Relaxed structures from a DFT study of Mg on Ge's site in Ge (Fd-3m)

They can include metastable forms, forms that only their symmetry keeps from distorting, and reference structures, such as a clean host or a free molecule. Many lattices were held, and may come from another functional.

A supercell with the defect (63 Ge and 1 Mg atoms, charge -2), relaxed in r2SCAN:
64
Lattice="0 0 11.3609 0 -11.3609 0 11.3609 0 0" pbc="T T T"
Mg 0.708 -10.653 0.708
Ge 6.391 -10.65 0.71
Ge 3.558 -7.804 0.668
Ge 9.225 -7.803 0.749
Ge 0.711 -4.97 0.71
Ge 6.389 -4.971 0.709
Ge 3.56 -2.137 0.749
Ge 9.222 -2.139 0.667
Ge 4.952 -9.234 2.126
Ge 10.632 -9.211 2.149
Ge 2.127 -6.409 2.126
Ge 7.798 -6.378 2.119
Ge 4.984 -3.563 2.121
Ge 10.654 -3.532 2.125
Ge 2.152 -0.729 2.148
Ge 7.829 -0.707 2.125
Ge 6.388 -7.816 3.543
Ge 3.543 -4.972 3.543
Ge 9.237 -4.969 3.542
Ge 6.393 -2.124 3.543
Ge 3.559 -10.691 3.558
Ge 9.223 -10.61 3.557
Ge 0.67 -7.803 3.557
Ge 0.751 -2.137 3.555
Ge 2.128 -9.234 4.952
Ge 7.796 -9.241 4.982
Ge 4.966 -6.394 4.965
Ge 10.659 -6.378 4.982
Ge 2.118 -3.564 4.981
Ge 7.816 -3.546 4.964
Ge 4.983 -0.702 4.983
Ge 10.656 -0.706 4.951
Ge 0.711 -10.65 6.39
Ge 6.389 -10.652 6.389
Ge 3.545 -7.816 6.387
Ge 9.237 -7.818 6.391
Ge 0.709 -4.971 6.389
Ge 6.392 -4.97 6.39
Ge 3.542 -2.125 6.39
Ge 9.238 -2.124 6.387
Ge 4.985 -9.239 7.797
Ge 10.655 -9.234 7.828
Ge 2.121 -6.377 7.796
Ge 7.817 -6.395 7.814
Ge 10.661 -3.563 7.797
Ge 4.965 -3.546 7.813
Ge 2.127 -0.706 7.828
Ge 7.798 -0.701 7.795
Ge 9.223 -10.692 9.221
Ge 3.559 -10.61 9.223
Ge 0.752 -7.804 9.222
Ge 6.394 -7.817 9.236
Ge 3.544 -4.969 9.236
Ge 9.238 -4.972 9.236
Ge 0.671 -2.138 9.222
Ge 6.388 -2.124 9.234
Ge 2.149 -9.213 10.631
Ge 10.629 -0.732 10.628
Ge 7.83 -9.235 10.654
Ge 4.984 -6.379 10.659
Ge 10.657 -6.408 10.654
Ge 7.795 -3.565 10.658
Ge 2.128 -3.532 10.654
Ge 4.954 -0.706 10.653

A supercell with the defect (215 Ge and 1 Mg atoms, charge -2), relaxed in r2SCAN:
216
Lattice="0 0 17.0413 0 -17.0413 0 17.0413 0 0" pbc="T T T"
Mg 0.711 -16.332 0.709
Ge 6.379 -16.332 0.709
Ge 12.084 -16.332 0.709
Ge 3.563 -13.48 0.667
Ge 9.231 -13.493 0.709
Ge 0.711 -10.664 0.709
Ge 6.408 -10.634 0.707
Ge 12.055 -10.634 0.712
Ge 3.55 -7.811 0.709
Ge 9.231 -7.811 0.709
Ge 14.913 -7.811 0.709
Ge 0.711 -4.958 0.709
Ge 6.408 -4.988 0.712
Ge 12.055 -4.988 0.707
Ge 9.231 -2.129 0.709
Ge 14.9 -2.143 0.667
Ge 14.9 -13.48 0.752
Ge 3.563 -2.143 0.752
Ge 4.945 -14.914 2.127
Ge 10.655 -14.912 2.129
Ge 2.126 -12.095 2.127
Ge 7.808 -12.071 2.132
Ge 13.468 -12.048 2.121
Ge 4.969 -9.232 2.132
Ge 10.641 -9.221 2.131
Ge 16.332 -9.235 2.129
Ge 2.128 -6.385 2.129
Ge 7.819 -6.399 2.131
Ge 13.491 -6.388 2.132
Ge 4.992 -3.572 2.121
Ge 10.652 -3.549 2.132
Ge 16.334 -3.525 2.127
Ge 7.805 -0.708 2.129
Ge 13.515 -0.706 2.127
Ge 16.304 -14.884 2.158
Ge 2.156 -0.736 2.158
Ge 9.231 -16.332 3.548
Ge 6.381 -13.501 3.54
Ge 3.541 -10.662 3.54
Ge 0.711 -7.811 3.548
Ge 14.921 -4.961 3.54
Ge 12.082 -2.121 3.54
Ge 3.563 -16.374 3.562
Ge 14.9 -16.289 3.562
Ge 0.668 -13.48 3.562
Ge 12.075 -13.49 3.551
Ge 9.231 -10.653 3.55
Ge 14.91 -10.655 3.551
Ge 6.39 -7.812 3.55
Ge 12.073 -7.81 3.55
Ge 3.553 -4.968 3.551
Ge 9.232 -4.97 3.55
Ge 0.753 -2.143 3.562
Ge 6.388 -2.133 3.551
Ge 2.126 -14.914 4.947
Ge 16.334 -0.706 4.947
Ge 7.808 -14.91 4.97
Ge 13.468 -14.921 4.993
Ge 4.965 -12.075 4.966
Ge 10.65 -12.071 4.97
Ge 16.341 -12.048 4.993
Ge 2.13 -9.232 4.97
Ge 7.808 -9.232 4.971
Ge 13.492 -9.23 4.97
Ge 4.969 -6.39 4.97
Ge 10.652 -6.388 4.971
Ge 16.33 -6.388 4.97
Ge 2.119 -3.572 4.993
Ge 7.81 -3.548 4.97
Ge 13.495 -3.545 4.966
Ge 4.992 -0.699 4.993
Ge 10.652 -0.71 4.97
Ge 0.711 -16.332 6.377
Ge 6.408 -16.335 6.407
Ge 12.055 -16.329 6.407
Ge 3.541 -13.501 6.38
Ge 9.231 -13.491 6.389
Ge 14.91 -13.49 6.387
Ge 6.387 -10.655 6.386
Ge 12.073 -10.653 6.389
Ge 0.708 -10.634 6.407
Ge 3.551 -7.812 6.389
Ge 9.231 -7.811 6.389
Ge 14.911 -7.81 6.389
Ge 0.713 -4.988 6.407
Ge 6.39 -4.97 6.389
Ge 12.075 -4.967 6.386
Ge 3.553 -2.133 6.387
Ge 9.232 -2.131 6.389
Ge 14.921 -2.121 6.38
Ge 4.969 -14.91 7.809
Ge 10.641 -14.91 7.82
Ge 16.332 -14.912 7.806
Ge 2.13 -12.071 7.809
Ge 7.808 -12.071 7.809
Ge 13.492 -12.071 7.811
Ge 4.969 -9.232 7.809
Ge 10.651 -9.231 7.811
Ge 16.33 -9.221 7.82
Ge 2.13 -6.399 7.82
Ge 7.809 -6.389 7.811
Ge 13.491 -6.388 7.809
Ge 4.969 -3.548 7.811
Ge 10.652 -3.549 7.809
Ge 16.33 -3.549 7.809
Ge 2.128 -0.708 7.806
Ge 7.819 -0.71 7.82
Ge 13.491 -0.71 7.809
Ge 3.55 -16.332 9.23
Ge 9.231 -16.332 9.23
Ge 14.913 -16.332 9.23
Ge 0.711 -13.493 9.23
Ge 6.39 -13.491 9.229
Ge 12.073 -13.491 9.231
Ge 3.551 -10.653 9.229
Ge 9.231 -10.653 9.23
Ge 14.911 -10.653 9.231
Ge 0.711 -7.811 9.23
Ge 6.39 -7.811 9.23
Ge 12.073 -7.811 9.23
Ge 3.551 -4.97 9.231
Ge 9.231 -4.97 9.23
Ge 14.911 -4.97 9.229
Ge 0.711 -2.129 9.23
Ge 6.39 -2.131 9.231
Ge 12.073 -2.131 9.229
Ge 7.819 -14.91 10.643
Ge 2.13 -9.221 10.643
Ge 16.33 -6.399 10.643
Ge 10.641 -0.71 10.643
Ge 2.128 -14.912 10.657
Ge 13.491 -14.91 10.653
Ge 4.969 -12.071 10.651
Ge 10.652 -12.071 10.653
Ge 16.33 -12.071 10.653
Ge 7.809 -9.231 10.652
Ge 13.491 -9.232 10.653
Ge 4.969 -6.388 10.653
Ge 10.651 -6.389 10.652
Ge 2.13 -3.549 10.653
Ge 7.808 -3.549 10.653
Ge 13.492 -3.548 10.651
Ge 4.969 -0.71 10.653
Ge 16.332 -0.708 10.657
Ge 0.711 -16.332 12.083
Ge 6.408 -16.329 12.053
Ge 12.055 -16.335 12.053
Ge 3.553 -13.49 12.074
Ge 9.232 -13.491 12.071
Ge 14.921 -13.501 12.08
Ge 6.39 -10.653 12.071
Ge 12.075 -10.655 12.074
Ge 0.713 -10.634 12.053
Ge 3.551 -7.81 12.071
Ge 9.231 -7.811 12.071
Ge 14.911 -7.812 12.071
Ge 0.708 -4.988 12.053
Ge 6.387 -4.967 12.074
Ge 12.073 -4.97 12.071
Ge 3.541 -2.121 12.08
Ge 9.231 -2.131 12.071
Ge 14.91 -2.133 12.074
Ge 4.992 -14.921 13.47
Ge 10.652 -14.91 13.493
Ge 16.334 -14.914 13.516
Ge 7.81 -12.071 13.493
Ge 13.495 -12.075 13.496
Ge 2.119 -12.048 13.47
Ge 4.969 -9.23 13.493
Ge 10.652 -9.232 13.492
Ge 16.33 -9.232 13.493
Ge 2.13 -6.388 13.493
Ge 7.808 -6.388 13.492
Ge 13.492 -6.39 13.493
Ge 16.341 -3.572 13.47
Ge 4.965 -3.545 13.496
Ge 10.65 -3.548 13.493
Ge 2.126 -0.706 13.516
Ge 7.808 -0.71 13.493
Ge 13.468 -0.699 13.47
Ge 14.9 -16.374 14.898
Ge 3.563 -16.289 14.898
Ge 9.231 -16.332 14.912
Ge 0.753 -13.48 14.898
Ge 6.388 -13.49 14.909
Ge 12.082 -13.501 14.92
Ge 3.553 -10.655 14.909
Ge 9.232 -10.653 14.91
Ge 14.921 -10.662 14.92
Ge 0.711 -7.811 14.912
Ge 6.39 -7.81 14.91
Ge 12.073 -7.812 14.91
Ge 3.541 -4.961 14.92
Ge 9.231 -4.97 14.91
Ge 14.91 -4.968 14.909
Ge 0.668 -2.143 14.898
Ge 6.381 -2.121 14.92
Ge 12.075 -2.133 14.909
Ge 2.156 -14.884 16.305
Ge 7.805 -14.912 16.333
Ge 13.515 -14.914 16.336
Ge 10.652 -12.071 16.331
Ge 16.334 -12.095 16.336
Ge 4.992 -12.048 16.342
Ge 2.128 -9.235 16.333
Ge 7.819 -9.221 16.331
Ge 13.491 -9.232 16.331
Ge 4.969 -6.388 16.331
Ge 10.641 -6.399 16.331
Ge 16.332 -6.385 16.333
Ge 13.468 -3.572 16.342
Ge 2.126 -3.525 16.336
Ge 7.808 -3.549 16.331
Ge 4.945 -0.706 16.336
Ge 10.655 -0.708 16.333
Ge 16.304 -0.736 16.305

A supercell with the defect (63 Ge and 1 Mg atoms, charge -2), relaxed in HSE06 with r2SCAN's correction to the forces for the k-mesh:
64
Lattice="0 0 11.3504 0 -11.3504 0 11.3504 0 0" pbc="T T T"
Mg 0.707 -10.639 0.711
Ge 6.385 -10.641 0.709
Ge 3.557 -7.796 0.668
Ge 9.214 -7.794 0.749
Ge 0.71 -4.966 0.709
Ge 6.385 -4.965 0.708
Ge 3.558 -2.137 0.748
Ge 9.215 -2.137 0.667
Ge 4.946 -9.224 2.126
Ge 2.124 -6.402 2.124
Ge 7.788 -6.369 2.12
Ge 4.978 -3.559 2.121
Ge 10.644 -3.527 2.126
Ge 2.15 -0.729 2.149
Ge 7.821 -0.705 2.125
Ge 10.616 -9.197 2.154
Ge 6.383 -7.811 3.54
Ge 3.541 -4.97 3.54
Ge 9.23 -4.964 3.539
Ge 6.388 -2.122 3.539
Ge 3.556 -10.682 3.555
Ge 9.214 -10.602 3.556
Ge 0.671 -7.794 3.556
Ge 0.751 -2.136 3.554
Ge 2.124 -9.225 4.949
Ge 10.645 -0.705 4.949
Ge 7.788 -9.23 4.981
Ge 4.961 -6.389 4.962
Ge 10.649 -6.369 4.981
Ge 2.119 -3.56 4.979
Ge 7.807 -3.542 4.962
Ge 4.979 -0.7 4.98
Ge 0.71 -10.641 6.385
Ge 6.385 -10.642 6.385
Ge 3.542 -7.811 6.382
Ge 9.23 -7.811 6.386
Ge 0.711 -4.966 6.384
Ge 6.386 -4.967 6.383
Ge 3.542 -2.123 6.384
Ge 9.229 -2.123 6.381
Ge 4.978 -9.23 7.792
Ge 10.644 -9.224 7.824
Ge 2.119 -6.371 7.791
Ge 7.807 -6.389 7.809
Ge 10.649 -3.56 7.791
Ge 4.961 -3.542 7.808
Ge 2.124 -0.706 7.822
Ge 7.79 -0.7 7.791
Ge 9.215 -10.682 9.214
Ge 3.557 -10.603 9.213
Ge 0.752 -7.796 9.214
Ge 6.388 -7.811 9.228
Ge 3.543 -4.965 9.227
Ge 9.23 -4.97 9.228
Ge 0.672 -2.139 9.212
Ge 6.385 -2.124 9.226
Ge 2.15 -9.202 10.621
Ge 7.821 -9.225 10.647
Ge 10.645 -6.402 10.646
Ge 2.125 -3.529 10.646
Ge 4.949 -0.706 10.645
Ge 10.621 -0.731 10.619
Ge 4.979 -6.37 10.65
Ge 7.79 -3.56 10.65

A supercell with the defect (63 Ge and 1 Mg atoms, charge -2), relaxed in PBEsol with r2SCAN's correction to the forces for the k-mesh:
64
Lattice="0 0 11.4023 0 -11.4023 0 11.4023 0 0" pbc="T T T"
Mg 0.714 -10.691 0.712
Ge 6.415 -10.691 0.712
Ge 3.572 -7.832 0.67
Ge 0.714 -4.989 0.712
Ge 6.415 -4.989 0.712
Ge 9.258 -2.147 0.67
Ge 9.258 -7.832 0.753
Ge 3.572 -2.147 0.753
Ge 4.968 -9.267 2.135
Ge 2.133 -6.432 2.135
Ge 7.824 -6.399 2.13
Ge 5.001 -3.576 2.13
Ge 10.693 -3.543 2.135
Ge 7.858 -0.708 2.135
Ge 10.671 -9.246 2.156
Ge 2.155 -0.729 2.156
Ge 3.572 -10.732 3.57
Ge 9.258 -10.649 3.57
Ge 0.672 -7.832 3.57
Ge 6.413 -7.847 3.556
Ge 3.557 -4.991 3.556
Ge 9.272 -4.987 3.556
Ge 0.755 -2.147 3.57
Ge 6.417 -2.132 3.556
Ge 2.133 -9.267 4.97
Ge 7.824 -9.272 5.003
Ge 4.983 -6.417 4.985
Ge 10.698 -6.399 5.003
Ge 2.128 -3.576 5.003
Ge 7.843 -3.558 4.985
Ge 5.001 -0.703 5.003
Ge 10.693 -0.708 4.97
Ge 0.714 -10.691 6.413
Ge 6.415 -10.691 6.413
Ge 3.557 -7.847 6.411
Ge 9.272 -7.847 6.415
Ge 0.714 -4.989 6.413
Ge 6.415 -4.989 6.413
Ge 3.557 -2.132 6.415
Ge 9.272 -2.132 6.411
Ge 5.001 -9.272 7.826
Ge 2.128 -6.399 7.826
Ge 7.843 -6.417 7.845
Ge 4.983 -3.558 7.845
Ge 10.698 -3.576 7.826
Ge 7.824 -0.703 7.826
Ge 10.693 -9.267 7.86
Ge 2.133 -0.708 7.86
Ge 9.258 -10.732 9.256
Ge 3.572 -10.649 9.256
Ge 0.755 -7.832 9.256
Ge 6.417 -7.847 9.27
Ge 3.557 -4.987 9.27
Ge 9.272 -4.991 9.27
Ge 0.672 -2.147 9.256
Ge 6.413 -2.132 9.27
Ge 7.858 -9.267 10.694
Ge 2.155 -9.246 10.673
Ge 5.001 -6.399 10.699
Ge 10.693 -6.432 10.694
Ge 7.824 -3.576 10.699
Ge 2.133 -3.543 10.694
Ge 4.968 -0.708 10.694
Ge 10.671 -0.729 10.673
